Relaxed structures: Sc15Mo3N17F

A second F atom was put on N sites at different distances from the first, in F-doped Sc5MoN6. All runs used one cell of 36 atoms, in which the atoms and the lattice relaxed.

Sc15Mo3N17F (P1), relaxed in r2SCAN:
36
Lattice="-0.8991 -4.7196 -5.1384 -0.9093 4.7377 -5.1532 7.2752 0.0003 -5.1351" pbc="T T T"
Sc 4.565 1.572 -12.851
Sc 4.558 -1.555 -12.844
N 5.479 -3.119 -11.566
N 5.489 0.02 -11.579
Sc 0.925 -1.567 -10.277
Sc 3.63 0.017 -10.319
Sc 3.631 3.152 -10.284
Sc 6.284 -1.574 -10.184
Sc 0.969 1.501 -10.21
N 1.82 -3.127 -8.967
N 4.551 -1.56 -8.985
N -0.87 -1.514 -8.952
N 1.808 -0.002 -8.984
N 4.585 1.535 -8.953
N 1.818 3.154 -9.011
N 4.505 4.73 -8.984
Mo -0.093 0.168 -7.852
Sc 2.854 -1.587 -7.766
Mo 5.482 0.025 -7.674
Sc 2.735 1.595 -7.704
Sc 0.013 3.16 -7.73
Mo 2.723 4.733 -7.712
N 6.344 -1.531 -6.457
N 0.883 1.523 -6.476
N 0.949 -4.701 -6.441
N 3.627 -3.139 -6.427
F 0.942 -1.598 -6.438
N 3.627 -0.009 -6.408
N 3.636 3.159 -6.438
Sc -0.909 1.586 -5.166
Sc 4.553 1.56 -5.179
Sc 7.268 0.004 -5.142
Sc 1.903 0.061 -5.053
N -0.015 -3.102 -3.89
N 0.02 0.012 -3.882
Sc 0.84 1.487 -2.616

Sc15Mo3N17F (P1), relaxed in PBEsol:
36
Lattice="-0.892 -4.6819 -5.1008 -0.9019 4.702 -5.1175 7.2195 0.0015 -5.099" pbc="T T T"
Sc 4.526 -1.539 -12.755
Sc 4.521 1.568 -12.758
N 5.431 -3.101 -11.491
N 5.459 0.02 -11.502
Sc 3.611 0.018 -10.237
Sc 3.608 3.128 -10.209
Sc 6.242 -1.57 -10.117
Sc 0.967 1.498 -10.147
N 1.813 -3.111 -8.898
N -0.859 -1.496 -8.882
N 4.521 -1.54 -8.917
N 1.786 0 -8.913
N 4.548 1.528 -8.891
N 1.81 3.143 -8.94
Mo -0.095 0.176 -7.795
Sc 2.825 -1.57 -7.709
Sc 2.712 1.58 -7.651
Mo 2.703 4.697 -7.657
Mo 5.437 0.025 -7.625
N 0.938 -4.662 -6.388
N 3.595 -3.124 -6.388
F 0.934 -1.582 -6.395
N 6.296 -1.524 -6.408
N 3.611 -0.007 -6.371
N 0.877 1.511 -6.432
N 3.603 3.147 -6.4
Sc 7.205 0.002 -5.112
Sc -0.902 1.578 -5.129
Sc 4.515 1.556 -5.136
Sc 1.807 3.129 -5.104
Sc 1.883 0.058 -5.026
N -0.007 -3.092 -3.85
N 0.009 0.009 -3.85
N 5.375 -0.005 -3.807
Sc 0.915 -1.556 -2.554
Sc 0.842 1.477 -2.597

Sc15Mo3N16F2 (P-1), close pair, relaxed in r2SCAN:
{"group": "P-1", "cell": {"a": 7.042, "b": 7.085, "c": 8.93, "alpha": 71.66, "beta": 71.54, "gamma": 84.37}, "sites": [["F", "2i", 0.3365, 0.9936, 0.9239], ["Mo", "1b", 0, 0, 0.5], ["Mo", "2i", 0.3325, 0.3652, 0.8263], ["N", "2i", 0, 0.997, 0.2449], ["N", "2i", 0.0006, 0.6746, 0.5811], ["N", "2i", 0.0019, 0.3312, 0.917], ["N", "2i", 0.3315, 0.332, 0.5868], ["N", "2i", 0.333, 0.68, 0.747], ["N", "2i", 0.3339, 0.9992, 0.4157], ["N", "2i", 0.3366, 0.3254, 0.0829], ["N", "2i", 0.3407, 0.6722, 0.2449], ["Sc", "1a", 0, 0, 0], ["Sc", "2i", 0.0012, 0.3378, 0.6659], ["Sc", "2i", 0.0042, 0.6646, 0.8329], ["Sc", "2i", 0.3122, 0.9992, 0.1894], ["Sc", "2i", 0.3282, 0.997, 0.6538], ["Sc", "2i", 0.3317, 0.6441, 0.0039], ["Sc", "2i", 0.3353, 0.6611, 0.5024], ["Sc", "2i", 0.3353, 0.337, 0.3334]]}

Sc15Mo3N16F2 (P-1), close pair, relaxed in PBEsol:
{"group": "P-1", "cell": {"a": 6.987, "b": 7.04, "c": 8.856, "alpha": 71.63, "beta": 71.58, "gamma": 84.37}, "sites": [["F", "2i", 0.3364, 0.994, 0.9236], ["Mo", "1b", 0, 0, 0.5], ["Mo", "2i", 0.3318, 0.3679, 0.8246], ["N", "2i", 0.0004, 0.0031, 0.7528], ["N", "2i", 0.0008, 0.6751, 0.5809], ["N", "2i", 0.0036, 0.3316, 0.9164], ["N", "2i", 0.3314, 0.3314, 0.5887], ["N", "2i", 0.3333, 0.9993, 0.416], ["N", "2i", 0.3335, 0.6762, 0.7479], ["N", "2i", 0.3367, 0.3254, 0.0814], ["N", "2i", 0.3424, 0.672, 0.2446], ["Sc", "1a", 0, 0, 0], ["Sc", "2i", 0.0014, 0.3387, 0.6662], ["Sc", "2i", 0.0023, 0.6652, 0.8337], ["Sc", "2i", 0.3129, 0.9994, 0.1883], ["Sc", "2i", 0.3291, 0.9954, 0.6549], ["Sc", "2i", 0.332, 0.6457, 0.0054], ["Sc", "2i", 0.3332, 0.3349, 0.3348], ["Sc", "2i", 0.3353, 0.6628, 0.5003]]}

Sc15Mo3N16F2 (C2), middle pair, relaxed in r2SCAN:
{"group": "C2", "cell": {"a": 10.47, "b": 9.482, "c": 8.926, "beta": 115.3}, "sites": [["F", "4c", 0.0025, 0.6699, 0.2539], ["Mo", "2b", 0, 0.0001, 0.5], ["Mo", "4c", 0.1845, 0.4836, 0.8427], ["N", "4c", 0.0008, 0.9978, 0.2507], ["N", "4c", 0.0053, 0.341, 0.7524], ["N", "4c", 0.1625, 0.8277, 0.0809], ["N", "4c", 0.1644, 0.829, 0.5827], ["N", "4c", 0.1655, 0.5, 0.0852], ["N", "4c", 0.1656, 0.5028, 0.5808], ["N", "4c", 0.169, 0.1687, 0.5849], ["N", "4c", 0.173, 0.1631, 0.0861], ["Sc", "2a", 0, 0.001, 0], ["Sc", "2a", 0, 0.3334, 0], ["Sc", "2a", 0, 0.6703, 0], ["Sc", "2b", 0, 0.3319, 0.5], ["Sc", "2b", 0, 0.6715, 0.5], ["Sc", "4c", 0.1656, 0.1648, 0.8322], ["Sc", "4c", 0.1663, 0.1664, 0.3338], ["Sc", "4c", 0.1742, 0.8443, 0.839], ["Sc", "4c", 0.1779, 0.844, 0.3363], ["Sc", "4c", 0.1817, 0.4927, 0.3408]]}

Sc15Mo3N16F2 (C2), middle pair, relaxed in PBEsol:
{"group": "C2", "cell": {"a": 10.398, "b": 9.41, "c": 8.851, "beta": 115.28}, "sites": [["F", "4c", 0.0024, 0.6699, 0.7539], ["Mo", "2a", 0, 0.0003, 0], ["Mo", "4c", 0.1843, 0.4832, 0.3427], ["N", "4c", 0.0011, 0.9977, 0.7516], ["N", "4c", 0.0058, 0.3414, 0.2527], ["N", "4c", 0.1636, 0.8289, 0.5815], ["N", "4c", 0.164, 0.8302, 0.0824], ["N", "4c", 0.1654, 0.5, 0.5833], ["N", "4c", 0.1657, 0.5027, 0.0825], ["N", "4c", 0.1679, 0.1676, 0.0843], ["N", "4c", 0.1735, 0.1624, 0.5864], ["Sc", "2a", 0, 0.3322, 0], ["Sc", "2a", 0, 0.6713, 0], ["Sc", "2b", 0, 0.001, 0.5], ["Sc", "2b", 0, 0.333, 0.5], ["Sc", "2b", 0, 0.6711, 0.5], ["Sc", "4c", 0.1657, 0.1647, 0.3324], ["Sc", "4c", 0.1662, 0.1668, 0.8335], ["Sc", "4c", 0.1736, 0.8437, 0.3379], ["Sc", "4c", 0.1777, 0.8431, 0.8372], ["Sc", "4c", 0.1805, 0.4931, 0.84]]}

Sc15Mo3N16F2 (P1), far pair, relaxed in r2SCAN:
36
Lattice="-0.8853 -4.7157 -5.1588 -0.9038 4.738 -5.1761 7.3239 -0.0049 -5.1789" pbc="T T T"
Sc 4.697 1.662 -12.872
N 5.518 0.021 -11.662
N 5.543 -3.106 -11.611
Sc 3.687 0.018 -10.365
Sc 6.421 1.577 -10.352
Sc 3.636 3.07 -10.41
Sc 0.956 -1.561 -10.332
Sc 6.342 -1.566 -10.234
Sc 0.992 1.5 -10.24
N 4.589 -1.603 -9.055
N 1.868 -3.146 -9.009
N -0.865 -1.499 -8.974
N 1.851 -0.009 -9.025
N 4.61 1.589 -9.04
Mo -0.072 0.188 -7.874
Sc 2.889 -1.585 -7.825
Sc 2.764 1.594 -7.764
Mo 5.504 0.025 -7.736
Sc 5.578 3.067 -7.714
Mo 2.58 4.714 -7.623
N 3.654 -3.148 -6.468
F 0.97 -1.597 -6.468
N 6.401 -1.562 -6.459
N 0.899 1.507 -6.515
N 3.67 3.157 -6.481
N 0.918 -4.697 -6.426
N 3.666 -0.014 -6.428
Sc 4.543 1.64 -5.291
Sc 1.929 0.055 -5.088
N -0.023 -3.104 -3.899
N 2.764 -1.568 -3.877
N 0.035 0.013 -3.91
F 5.545 -0.005 -3.934
Sc 0.873 1.483 -2.651
Sc 0.951 -1.565 -2.598
Sc 0.094 0.006 -0.115

Sc15Mo3N16F2 (P1), far pair, relaxed in PBEsol:
36
Lattice="-0.8804 -4.6798 -5.1201 -0.8957 4.7032 -5.1389 7.2667 -0.0016 -5.1403" pbc="T T T"
Sc 4.65 1.653 -12.78
Mo 1.68 0.008 -12.684
N 5.488 0.021 -11.582
N 5.491 -3.091 -11.536
Sc 3.663 0.021 -10.285
Sc 3.615 3.049 -10.332
Sc 6.298 -1.559 -10.165
Sc 0.99 1.501 -10.168
N 4.558 -1.576 -8.982
N 4.576 1.572 -8.968
N 1.852 3.16 -8.974
N 1.86 -3.132 -8.932
N -0.86 -1.492 -8.913
N 1.824 -0.007 -8.949
Sc 2.86 -1.57 -7.764
Mo -0.081 0.189 -7.813
Mo 5.456 0.027 -7.681
Sc 2.738 1.582 -7.703
Sc 5.534 3.054 -7.665
N 0.896 1.505 -6.462
N 0.925 -4.661 -6.385
N 3.62 -3.131 -6.424
F 0.959 -1.58 -6.425
N 6.348 -1.543 -6.418
N 3.648 -0.01 -6.388
N 3.633 3.15 -6.441
Sc 4.51 1.638 -5.25
Sc 1.91 0.055 -5.055
Sc -0.892 1.572 -5.14
Sc 1.823 3.125 -5.126
N -0.019 -3.092 -3.866
N 0.022 0.011 -3.875
F 5.503 -0.001 -3.91
Sc 0.934 -1.558 -2.577
Sc 0.862 1.478 -2.633
Sc 0.098 0.003 -0.112
